Computed properties of Sr2YAlAg2Se6 (Cm)

This crystal was modelled from SrYAgSe3 (C2/m) by replacing 50% of the Y by Lu in an ordered pattern, then replacing Lu by Al.

Method
The geometry is from PBEsol (our DFT code, 420 eV cutoff) under symmetry constraints. Single-point runs followed with the hybrid HSE06 (our DFT code) and the hybrid HISS+SOC (our DFT code).

Computing times, on virtual CPUs of a shared Intel Xeon server
Method | k-points | One run
PBEsol (our DFT code) | 6×3×6 | 3.8 min on 1 CPU
r2SCAN-L (VASP) | 6×3×6 | not given
r2SCAN (our DFT code) | 6×3×6 | 2 min on 2 CPUs
HSE06 (our DFT code) | 4×2×4 | 3.6 min on 2 CPUs
HISS+SOC (our DFT code) | 4×2×4 | 15 min on 8 CPUs
One run is the wall time to compute the 12-atom cell from scratch, at fixed geometry with those k-points, plus any analysis of its bands, orbitals and charges, which differs between methods.

HISS is a doubly range-separated hybrid on PBE, with exact exchange only at middle range.

Structure
data_Sr2YAlAg2Se6
_symmetry_space_group_name_H-M 'Cm'
_symmetry_Int_Tables_number 8
_cell_length_a 17.457
_cell_length_b 3.979
_cell_length_c 8.458
_cell_angle_alpha 90
_cell_angle_beta 104.01
_cell_angle_gamma 90
loop_
_atom_site_label
_atom_site_fract_x
_atom_site_fract_y
_atom_site_fract_z
Se1 0.9997 0 0.9947
Se2 0.4819 0 0.5004
Se3 0.1754 0 0.3501
Se4 0.8235 0 0.6243
Se5 0.1849 0 0.819
Se6 0.825 0 0.2127
Sr1 0.3673 0 0.9365
Sr2 0.6354 0 0.0623
Al1 0.3261 0 0.4209
Y1 0.6534 0 0.5734
Ag1 0.0303 0 0.7067
Ag2 0.997 0 0.2991

Stability
At 0 K, PBEsol finds a vibration that is very soft or unstable.

Properties
Property | Method and value
Band gap (eV) | PBEsol gives 0.57, HSE06 gives 1.42, HISS+SOC gives 1.72
Formation energy (eV/atom) | PBEsol gives −1.242
Volume per atom (Å³) | PBEsol gives 23.75
Bulk modulus (GPa) | PBEsol gives 57
Harmonic-mean electron mass (m_e) | PBEsol gives 0.416
Harmonic-mean hole mass (m_e) | PBEsol gives 0.29

In PBEsol the gap is indirect; the valence edge is mainly Se p and Ag d.